Relaxed structures: Ag5CuSn2

In Ag5CuSn2, every Cu atom was replaced by Ni, Pd or Au. Each began in the structure of Ag5CuSn2, and the atoms and the lattice relaxed within its symmetry.

Ag5NiSn2 (Pmm2), relaxed in PBE (VASP):
{"group": "Pmm2", "cell": {"a": 4.705, "b": 5.9, "c": 5.27}, "sites": [["Ag", "1b", 0, 0.5, 0.3248], ["Ag", "2g", 0, 0.2442, 0.8437], ["Ag", "2h", 0.5, 0.2415, 0.1553], ["Ni", "1c", 0.5, 0, 0.6409], ["Sn", "1a", 0, 0, 0.3702], ["Sn", "1d", 0.5, 0.5, 0.6659]]}

Ag5AuSn2 (Pmm2), held on the lattice of Ag5CuSn2, relaxed in PBE (VASP):
{"group": "Pmm2", "cell": {"a": 4.815, "b": 5.95, "c": 5.214}, "sites": [["Ag", "1b", 0, 0.5, 0.3276], ["Ag", "2g", 0, 0.2523, 0.8408], ["Ag", "2h", 0.5, 0.2502, 0.1596], ["Au", "1c", 0.5, 0, 0.6696], ["Sn", "1a", 0, 0, 0.3403], ["Sn", "1d", 0.5, 0.5, 0.6616]]}
